Relaxed structures from a DFT study of diamond (Fd-3m) with N on 1.56% of the C sites (2.8×10²¹ cm⁻³); periodic array of neutral dopants, at the undoped r2SCAN lattice

They can include metastable forms, forms that only their symmetry keeps from distorting, and reference structures, such as a clean host or a free molecule. Many lattices were held, and may come from another functional.

A doped cell (63 C and 1 N atoms), relaxed in r2SCAN on the undoped crystal's lattice:
64
Lattice="7.1195 0 0 0 7.1195 0 0 0 7.1195" pbc="T T T"
C 0.446 0.443 0.443
C 4.004 0.444 0.444
C 2.224 2.224 0.444
C 5.785 2.226 0.444
C 0.444 4.007 0.443
C 4.005 4.005 0.444
C 2.223 5.786 0.443
C 5.787 5.783 0.443
C 3.115 1.335 1.335
C 6.673 1.336 1.336
C 1.336 3.114 1.336
C 4.895 3.115 1.335
C 3.116 4.893 1.336
C 6.675 4.895 1.332
C 1.335 6.674 1.332
C 4.893 6.676 1.336
C 2.224 0.444 2.224
C 5.785 0.444 2.226
C 0.445 2.225 2.225
C 4.005 2.225 2.225
C 2.224 4.005 2.226
C 5.785 4.005 2.224
C 0.445 5.785 2.225
C 4.005 5.785 2.225
C 1.336 1.336 3.114
C 4.895 1.335 3.115
C 3.115 3.115 3.115
C 6.673 3.114 3.114
C 1.335 4.895 3.117
C 4.893 4.893 3.114
C 3.116 6.676 3.114
C 6.675 6.674 3.117
C 0.444 0.443 4.007
C 4.005 0.444 4.005
C 2.224 2.226 4.005
C 5.785 2.224 4.005
C 0.446 4.007 4.007
C 4.004 4.005 4.005
C 2.223 5.783 4.007
C 5.787 5.786 4.007
C 3.116 1.336 4.893
C 6.675 1.332 4.895
C 1.335 3.117 4.895
C 4.893 3.114 4.893
C 3.112 4.895 4.895
C 6.645 4.865 4.865
C 1.365 6.704 4.865
C 4.897 6.674 4.895
C 2.223 0.443 5.786
C 5.787 0.443 5.783
C 0.445 2.225 5.785
C 4.005 2.225 5.785
C 2.223 4.007 5.783
C 5.787 4.007 5.786
N 0.445 5.785 5.785
C 4.005 5.785 5.785
C 1.335 1.332 6.674
C 4.893 1.336 6.676
C 3.116 3.114 6.676
C 6.675 3.117 6.674
C 1.365 4.865 6.704
C 4.897 4.895 6.674
C 3.112 6.674 6.674
C 6.645 6.704 6.704

A doped cell (63 C and 1 N atoms, net moment 1 μB), relaxed in r2SCAN on the undoped crystal's lattice:
64
Lattice="7.1195 0 0 0 7.1195 0 0 0 7.1195" pbc="T T T"
C 0.452 0.428 0.432
C 4.004 0.443 0.439
C 2.223 2.224 0.439
C 5.784 2.216 0.446
C 3.997 4.003 0.446
C 2.209 5.791 0.432
C 0.44 3.985 0.464
C 5.766 5.779 0.464
C 3.118 1.338 1.326
C 6.677 1.328 1.329
C 1.334 3.112 1.337
C 4.894 3.113 1.336
C 3.109 4.896 1.329
C 6.67 4.89 1.348
C 1.336 6.675 1.331
C 4.893 6.673 1.337
C 5.791 0.443 2.226
C 2.232 0.452 2.212
C 0.451 2.232 2.217
C 4.007 2.227 2.223
C 2.223 4.01 2.226
C 5.784 4.004 2.233
C 0.446 5.785 2.229
C 4.013 5.79 2.217
C 4.904 1.338 3.112
C 1.339 1.358 3.091
C 3.118 3.124 3.112
C 6.677 3.12 3.121
C 1.338 4.908 3.121
C 4.901 4.897 3.122
C 3.139 6.678 3.091
C 6.689 6.677 3.121
C 0.473 0.465 3.985
C 4.018 0.452 3.998
C 2.232 2.238 3.998
C 5.791 2.224 4.007
C 0.452 4.017 4.021
C 4.004 4.01 4.007
C 2.246 5.812 3.985
C 5.798 5.791 4.021
C 1.485 6.824 4.745
C 6.688 1.328 4.892
C 3.139 1.358 4.891
C 1.336 3.118 4.894
C 4.893 3.112 4.896
C 3.109 4.908 4.892
C 6.657 4.877 4.938
C 4.899 6.675 4.894
C 5.798 0.428 5.778
C 2.246 0.465 5.757
C 0.446 2.221 5.784
C 4.013 2.232 5.779
C 2.208 4.017 5.778
C 5.766 3.985 5.79
C 4.001 5.785 5.784
N 0.316 5.655 5.914
C 1.338 1.328 6.661
C 4.901 1.328 6.673
C 3.108 3.12 6.672
C 6.67 3.102 6.679
C 1.292 4.876 6.692
C 4.882 4.89 6.679
C 6.657 6.631 6.693
C 3.109 6.677 6.661
